Relaxed structures: Hf5Ru4Ni

Films of Hf5Ru4Ni with (110) faces were cut to different thicknesses. Each has the bulk's composition, and bare surfaces. The in-plane lattice was held at the bulk's, and all atoms relaxed.

Hf5Ru4Ni (P4/mmm), relaxed in PBEsol:
{"group": "P4/mmm", "cell": {"a": 3.197, "c": 15.98}, "sites": [["Hf", "1a", 0, 0, 0], ["Hf", "2g", 0, 0, 0.2016], ["Hf", "2g", 0, 0, 0.4031], ["Ni", "1d", 0.5, 0.5, 0.5], ["Ru", "2h", 0.5, 0.5, 0.1009], ["Ru", "2h", 0.5, 0.5, 0.3027]]}

Hf5Ru4Ni (P4/mmm), relaxed in r2SCAN+rVV10:
{"group": "P4/mmm", "cell": {"a": 3.214, "c": 15.963}, "sites": [["Hf", "1a", 0, 0, 0], ["Hf", "2g", 0, 0, 0.202], ["Hf", "2g", 0, 0, 0.4038], ["Ni", "1d", 0.5, 0.5, 0.5], ["Ru", "2h", 0.5, 0.5, 0.1012], ["Ru", "2h", 0.5, 0.5, 0.3033]]}

The (110) surface of Hf5Ru4Ni (P4/mmm), 4.5 Å film, relaxed in r2SCAN:
20
Lattice="16.0239 0 0 0 4.5586 0 0 0 15.2609" pbc="T T F"
Hf 0 2.279 6.507
Hf 3.194 2.279 6.51
Hf 6.351 2.279 6.512
Hf 9.673 2.279 6.512
Hf 12.83 2.279 6.51
Ru 1.605 0 6.647
Ru 4.837 0 6.65
Ru 11.187 0 6.65
Ru 14.419 0 6.647
Ni 8.012 0 6.84
Ni 8.012 2.279 8.421
Ru 1.605 2.279 8.613
Ru 4.837 2.279 8.611
Ru 11.187 2.279 8.611
Ru 14.419 2.279 8.613
Hf 6.351 0 8.749
Hf 9.673 0 8.749
Hf 0 0 8.754
Hf 3.194 0 8.751
Hf 12.83 0 8.751

The (110) surface of Hf5Ru4Ni (P4/mmm), 4.5 Å film, relaxed in PBEsol:
20
Lattice="15.9794 0 0 0 4.5215 0 0 0 15.2609" pbc="T T F"
Hf 0 2.261 6.509
Hf 3.185 2.261 6.511
Hf 6.332 2.261 6.513
Hf 9.647 2.261 6.513
Hf 12.795 2.261 6.511
Ru 1.598 0 6.658
Ru 4.817 0 6.661
Ru 11.162 0 6.661
Ru 14.382 0 6.658
Ni 7.99 0 6.852
Ni 7.99 2.261 8.409
Ru 1.598 2.261 8.603
Ru 4.817 2.261 8.6
Ru 11.162 2.261 8.6
Ru 14.382 2.261 8.603
Hf 3.185 0 8.75
Hf 6.332 0 8.748
Hf 9.647 0 8.748
Hf 12.795 0 8.75
Hf 0 0 8.752

The (110) surface of Hf5Ru4Ni (P4/mmm), 4.5 Å film, relaxed in r2SCAN+rVV10:
20
Lattice="15.9635 0 0 0 4.5446 0 0 0 15.2609" pbc="T T F"
Hf 0 2.272 6.504
Hf 3.185 2.272 6.507
Hf 6.334 2.272 6.508
Hf 9.629 2.272 6.508
Hf 12.778 2.272 6.507
Ru 1.6 0 6.649
Ru 14.364 0 6.649
Ru 4.823 0 6.651
Ru 11.141 0 6.651
Ni 7.982 0 6.833
Ni 7.982 2.272 8.428
Ru 1.6 2.272 8.612
Ru 4.823 2.272 8.61
Ru 11.141 2.272 8.61
Ru 14.364 2.272 8.612
Hf 0 0 8.757
Hf 3.185 0 8.754
Hf 6.334 0 8.753
Hf 9.629 0 8.753
Hf 12.778 0 8.754

The (110) surface of Hf5Ru4Ni (P4/mmm), 6.8 Å film, relaxed in r2SCAN:
30
Lattice="16.0239 0 0 0 4.5586 0 0 0 17.5218" pbc="T T F"
Hf 0 2.279 6.47
Hf 3.214 2.279 6.472
Hf 6.397 2.279 6.47
Hf 9.626 2.279 6.47
Hf 12.81 2.279 6.472
Ru 1.617 0 6.609
Ru 4.876 0 6.634
Ru 11.148 0 6.634
Ru 14.407 0 6.609
Ni 8.012 0 6.706
Hf 0 0 8.761
Hf 3.213 0 8.761
Hf 6.417 0 8.761
Hf 9.607 0 8.761
Hf 12.811 0 8.761
Ru 1.621 2.279 8.761
Ru 4.874 2.279 8.761
Ni 8.012 2.279 8.761
Ru 11.15 2.279 8.761
Ru 14.403 2.279 8.761
Ni 8.012 0 10.816
Ru 1.617 0 10.913
Ru 4.876 0 10.887
Ru 11.148 0 10.887
Ru 14.407 0 10.913
Hf 3.214 2.279 11.049
Hf 12.81 2.279 11.049
Hf 0 2.279 11.051
Hf 6.397 2.279 11.051
Hf 9.626 2.279 11.051

The (110) surface of Hf5Ru4Ni (P4/mmm), 6.8 Å film, relaxed in PBEsol:
30
Lattice="15.9794 0 0 0 4.5215 0 0 0 17.5218" pbc="T T F"
Hf 0 2.261 6.482
Hf 3.204 2.261 6.484
Hf 6.378 2.261 6.487
Hf 9.601 2.261 6.487
Hf 12.776 2.261 6.484
Ru 1.61 0 6.622
Ru 4.855 0 6.648
Ru 11.124 0 6.648
Ru 14.369 0 6.622
Ni 7.99 0 6.72
Hf 0 0 8.761
Hf 3.201 0 8.761
Hf 6.398 0 8.761
Hf 9.581 0 8.761
Hf 12.778 0 8.761
Ru 1.612 2.261 8.761
Ru 4.849 2.261 8.761
Ni 7.99 2.261 8.761
Ru 11.131 2.261 8.761
Ru 14.367 2.261 8.761
Ni 7.99 0 10.802
Ru 1.61 0 10.9
Ru 4.855 0 10.874
Ru 11.124 0 10.874
Ru 14.369 0 10.9
Hf 0 2.261 11.04
Hf 3.204 2.261 11.037
Hf 6.378 2.261 11.035
Hf 9.601 2.261 11.035
Hf 12.776 2.261 11.037

The (110) surface of Hf5Ru4Ni (P4/mmm), 6.8 Å film, relaxed in r2SCAN+rVV10:
30
Lattice="15.9635 0 0 0 4.5446 0 0 0 17.5218" pbc="T T F"
Hf 0 2.272 6.47
Hf 3.203 2.272 6.473
Hf 6.377 2.272 6.469
Hf 9.587 2.272 6.469
Hf 12.76 2.272 6.473
Ru 1.611 0 6.612
Ru 4.858 0 6.637
Ru 11.105 0 6.637
Ru 14.352 0 6.612
Ni 7.982 0 6.709
Hf 0 0 8.761
Hf 3.202 0 8.761
Hf 6.396 0 8.761
Hf 9.567 0 8.761
Hf 12.761 0 8.761
Ru 1.615 2.272 8.761
Ru 4.857 2.272 8.761
Ni 7.982 2.272 8.761
Ru 11.106 2.272 8.761
Ru 14.348 2.272 8.761
Ni 7.982 0 10.813
Ru 1.611 0 10.909
Ru 4.858 0 10.885
Ru 11.105 0 10.885
Ru 14.352 0 10.909
Hf 3.203 2.272 11.049
Hf 12.76 2.272 11.049
Hf 0 2.272 11.052
Hf 6.377 2.272 11.052
Hf 9.587 2.272 11.052

The (110) surface of Hf5Ru4Ni (P4/mmm), 9.0 Å film, relaxed in r2SCAN:
40
Lattice="16.0239 0 0 0 4.5586 0 0 0 19.7826" pbc="T T F"
Hf 0 2.279 6.449
Hf 3.215 2.279 6.449
Hf 6.394 2.279 6.421
Hf 9.63 2.279 6.421
Hf 12.808 2.279 6.449
Ru 1.62 0 6.626
Ru 4.875 0 6.643
Ru 11.149 0 6.643
Ru 14.404 0 6.626
Ni 8.012 0 6.702
Ni 8.012 2.279 8.499
Hf 0 0 8.73
Hf 3.224 0 8.731
Hf 6.44 0 8.736
Hf 9.583 0 8.736
Hf 12.8 0 8.731
Ru 1.625 2.279 8.744
Ru 4.887 2.279 8.747
Ru 11.137 2.279 8.747
Ru 14.399 2.279 8.744
Ru 1.625 0 11.038
Ru 4.887 0 11.036
Ru 11.137 0 11.036
Ru 14.399 0 11.038
Hf 6.44 2.279 11.047
Hf 9.583 2.279 11.047
Hf 0 2.279 11.053
Hf 3.224 2.279 11.051
Hf 12.8 2.279 11.051
Ni 8.012 0 11.284
Ru 4.875 2.279 13.139
Ni 8.012 2.279 13.08
Ru 11.149 2.279 13.139
Ru 1.62 2.279 13.156
Ru 14.404 2.279 13.156
Hf 0 0 13.333
Hf 3.215 0 13.334
Hf 12.808 0 13.334
Hf 6.394 0 13.362
Hf 9.63 0 13.362

The (110) surface of Hf5Ru4Ni (P4/mmm), 9.0 Å film, relaxed in PBEsol:
40
Lattice="15.9794 0 0 0 4.5215 0 0 0 19.7826" pbc="T T F"
Hf 0 2.261 6.467
Hf 3.202 2.261 6.47
Hf 6.371 2.261 6.453
Hf 9.608 2.261 6.453
Hf 12.778 2.261 6.47
Ru 1.612 0 6.645
Ru 14.367 0 6.645
Ru 4.857 0 6.666
Ni 7.99 0 6.733
Ru 11.123 0 6.666
Ni 7.99 2.261 8.514
Hf 0 0 8.739
Hf 3.208 0 8.741
Hf 12.771 0 8.741
Ru 1.616 2.261 8.749
Ru 14.363 2.261 8.749
Hf 6.418 0 8.752
Hf 9.561 0 8.752
Ru 4.86 2.261 8.756
Ru 11.119 2.261 8.756
Ru 1.616 0 11.034
Ru 4.86 0 11.027
Ru 11.119 0 11.027
Ru 14.363 0 11.034
Hf 0 2.261 11.044
Hf 3.208 2.261 11.042
Hf 6.418 2.261 11.031
Hf 9.561 2.261 11.031
Hf 12.771 2.261 11.042
Ni 7.99 0 11.269
Ni 7.99 2.261 13.049
Ru 1.612 2.261 13.138
Ru 4.857 2.261 13.116
Ru 11.123 2.261 13.116
Ru 14.367 2.261 13.138
Hf 0 0 13.316
Hf 3.202 0 13.313
Hf 6.371 0 13.329
Hf 9.608 0 13.329
Hf 12.778 0 13.313

The (110) surface of Hf5Ru4Ni (P4/mmm), 9.0 Å film, relaxed in r2SCAN+rVV10:
40
Lattice="15.9635 0 0 0 4.5446 0 0 0 19.7826" pbc="T T F"
Hf 6.374 2.272 6.423
Hf 9.59 2.272 6.423
Hf 0 2.272 6.453
Hf 3.206 2.272 6.452
Hf 12.758 2.272 6.452
Ru 1.614 0 6.633
Ru 14.35 0 6.633
Ru 4.858 0 6.65
Ni 7.982 0 6.708
Ru 11.106 0 6.65
Ni 7.982 2.272 8.511
Hf 0 0 8.734
Hf 3.214 0 8.736
Hf 6.421 0 8.742
Hf 9.542 0 8.742
Hf 12.75 0 8.736
Ru 1.62 2.272 8.748
Ru 14.344 2.272 8.748
Ru 4.87 2.272 8.75
Ru 11.093 2.272 8.75
Ru 1.62 0 11.035
Ru 4.87 0 11.033
Ru 11.093 0 11.033
Ru 14.344 0 11.035
Hf 0 2.272 11.048
Hf 3.214 2.272 11.047
Hf 6.421 2.272 11.041
Hf 9.542 2.272 11.041
Hf 12.75 2.272 11.047
Ni 7.982 0 11.271
Ru 1.614 2.272 13.15
Ru 4.858 2.272 13.132
Ni 7.982 2.272 13.075
Ru 11.106 2.272 13.132
Ru 14.35 2.272 13.15
Hf 0 0 13.33
Hf 3.206 0 13.33
Hf 12.758 0 13.33
Hf 6.374 0 13.36
Hf 9.59 0 13.36
